Relaxed structures: InGa6P2As5

In InGa6P2As5, one Ga atom in 12 (site 5 of 6) was replaced by Al or Ge. All runs used one cell of 28 atoms, in which the atoms and the lattice relaxed.

InGa6P2As5 (Imm2), relaxed in r2SCAN+D3(BJ):
{"group": "Imm2", "cell": {"a": 3.981, "b": 3.987, "c": 39.602}, "sites": [["As", "2b", 0, 0.5, 0.039], ["As", "2b", 0, 0.5, 0.1764], ["As", "2b", 0, 0.5, 0.3189], ["As", "2b", 0, 0.5, 0.7476], ["As", "2b", 0, 0.5, 0.8898], ["Ga", "2a", 0, 0, 0.0034], ["Ga", "2a", 0, 0, 0.1409], ["Ga", "2a", 0, 0, 0.2833], ["Ga", "2a", 0, 0, 0.5745], ["Ga", "2a", 0, 0, 0.712], ["Ga", "2a", 0, 0, 0.8546], ["In", "2a", 0, 0, 0.4314], ["P", "2b", 0, 0.5, 0.4705], ["P", "2b", 0, 0.5, 0.6077]]}

Al substituting for Ga (site 5 of 6) in InGa6P2As5 (Imm2), 1 in 12, relaxed in r2SCAN:
28
Lattice="-4.0079 4.0012 0 -4.0079 -4.0011 0 2.0039 2.0006 19.8941" pbc="T T T"
Ga -4.008 0 0.133
Ga 0 0 0.131
As -6.013 0 1.546
As -2.002 0 1.546
Ga -2.004 -2.001 2.962
Ga -2.004 2.001 2.962
P -4.008 -1.997 4.285
P -4.008 1.997 4.285
Ga -4.008 0 5.611
Al 0 0 5.601
As -6.015 0 7.02
As -2.001 0 7.02
Ga -2.004 -2.001 8.439
Ga -2.004 2.001 8.439
As -4.008 -2.002 9.855
As -4.008 2.002 9.855
Ga -4.008 0 11.272
Ga 0 0 11.274
As -2.004 0 12.689
As -2.004 4.001 12.689
Ga -2.004 -2.001 14.11
Ga -2.004 2.001 14.11
As -4.008 2.001 15.511
As 0 2 15.511
In -4.008 0 17.164
In 0 0 17.165
P -2.004 0 18.717
P -2.004 4.001 18.717

Al substituting for Ga (site 5 of 6) in InGa6P2As5 (Imm2), 1 in 12, relaxed in PBEsol:
28
Lattice="-4.0012 3.9944 0 -4.0011 -3.9944 0 2.0006 1.9972 19.8456" pbc="T T T"
Ga -4.001 0 0.129
Ga 0 0 0.126
As -6.004 0 1.54
As -1.998 0 1.54
Ga -2.001 -1.997 2.953
Ga -2.001 1.997 2.953
P -4.001 -1.991 4.27
P -4.001 1.991 4.27
Ga -4.001 0 5.593
Al 0 0 5.58
As -6.003 0 7.001
As -1.999 0 7.001
Ga -2.001 -1.997 8.417
Ga -2.001 1.997 8.417
As -4.001 -1.999 9.831
As -4.001 1.999 9.831
Ga -4.001 0 11.246
Ga 0 0 11.249
As -2.001 0 12.662
As -2 3.994 12.662
Ga -2.001 -1.997 14.081
Ga -2.001 1.997 14.082
As -4.001 1.997 15.481
As 0 1.997 15.481
In -4.001 0 17.128
In 0 0 17.128
P -2.001 0.001 18.67
P -2 3.994 18.67

Al substituting for Ga (site 5 of 6) in InGa6P2As5 (Imm2), 1 in 12, relaxed in r2SCAN+D3(BJ):
28
Lattice="-3.9888 3.9821 0 -3.9888 -3.9821 0 1.9944 1.9911 19.8012" pbc="T T T"
Ga -3.989 0 0.134
Ga 0 0 0.131
As -5.985 0 1.54
As -1.993 0 1.54
Ga -1.994 -1.991 2.949
Ga -1.994 1.991 2.949
P -3.989 -1.987 4.266
P -3.989 1.987 4.266
Ga -3.989 0 5.584
Al 0 0 5.575
As -5.986 0 6.987
As -1.992 0 6.987
Ga -1.994 -1.991 8.399
Ga -1.994 1.991 8.399
As -3.989 -1.992 9.808
As -3.989 1.992 9.808
Ga -3.989 0 11.218
Ga 0 0 11.221
As -1.995 0 12.629
As -1.994 3.982 12.629
Ga -1.994 -1.991 14.043
Ga -1.994 1.991 14.043
As -3.989 1.991 15.438
As 0 1.991 15.438
In -3.989 0 17.085
In 0 0 17.085
P -1.994 0.001 18.632
P -1.994 3.982 18.632

Ge substituting for Ga (site 5 of 6) in InGa6P2As5 (Imm2), 1 in 12, relaxed in r2SCAN:
28
Lattice="-4.029 4.0338 0 -4.0288 -4.0336 0 2.0144 2.0168 19.7718" pbc="T T T"
Ga -4.029 0 0.138
Ga 0 0 0.14
As -6.041 0.001 1.555
As -2.016 -0.001 1.555
Ga -2.014 -2.017 2.948
Ga -2.014 2.017 2.947
P -4.029 -1.996 4.259
P -4.029 1.996 4.259
Ga -4.029 0 5.539
Ge 0 0 5.548
As -6.02 0.001 6.966
As -2.038 -0.001 6.966
Ga -2.014 -2.017 8.382
Ga -2.014 2.017 8.381
As -4.029 -2.013 9.783
As -4.029 2.013 9.783
Ga -4.029 0 11.205
Ga 0 0 11.201
As -2.014 -0.001 12.609
As -2.015 4.034 12.609
Ga -2.014 -2.017 14.027
Ga -2.014 2.017 14.026
As -4.029 2.017 15.422
As 0 2.017 15.422
In -4.029 0 17.067
In 0 0 17.068
P -2.015 -0.001 18.616
P -2.014 4.035 18.616

Ge substituting for Ga (site 5 of 6) in InGa6P2As5 (Imm2), 1 in 12, relaxed in PBEsol:
28
Lattice="-4.0197 4.028 0 -4.0196 -4.028 0 2.0098 2.014 19.7205" pbc="T T T"
Ga -4.02 0 0.132
Ga 0 0 0.137
As -6.026 0 1.549
As -2.014 0 1.549
Ga -2.01 -2.014 2.938
Ga -2.01 2.014 2.937
P -4.02 -1.994 4.243
P -4.019 1.994 4.243
Ga -4.02 0 5.518
Ge 0 0 5.525
As -6.01 0.001 6.945
As -2.03 -0.001 6.945
Ga -2.01 -2.014 8.359
Ga -2.01 2.014 8.357
As -4.02 -2.007 9.758
As -4.019 2.008 9.758
Ga -4.02 0 11.18
Ga 0 0 11.17
As -2.008 -0.001 12.58
As -2.012 4.029 12.58
Ga -2.01 -2.014 13.996
Ga -2.01 2.014 13.995
As -4.019 2.014 15.39
As 0 2.014 15.39
In -4.02 0 17.028
In 0 0 17.028
P -2.01 -0.002 18.568
P -2.01 4.03 18.568

Ge substituting for Ga (site 5 of 6) in InGa6P2As5 (Imm2), 1 in 12, relaxed in r2SCAN+D3(BJ):
28
Lattice="-4.0106 4.0151 0 -4.0104 -4.015 0 2.0052 2.0075 19.6625" pbc="T T T"
Ga -4.01 0 0.139
Ga 0 0 0.142
As -6.013 0.001 1.549
As -2.008 0 1.549
Ga -2.005 -2.007 2.936
Ga -2.005 2.008 2.935
P -4.011 -1.988 4.237
P -4.01 1.988 4.237
Ga -4.01 0 5.507
Ge 0 0 5.518
As -5.992 0.001 6.925
As -2.029 -0.001 6.925
Ga -2.005 -2.007 8.333
Ga -2.005 2.008 8.332
As -4.01 -2.004 9.726
As -4.01 2.004 9.726
Ga -4.01 0 11.14
Ga 0 0 11.136
As -2.004 -0.001 12.537
As -2.006 4.016 12.537
Ga -2.005 -2.007 13.948
Ga -2.005 2.008 13.947
As -4.011 2.008 15.336
As 0 2.007 15.336
In -4.01 0 16.974
In 0 0 16.975
P -2.006 -0.001 18.516
P -2.005 4.016 18.516
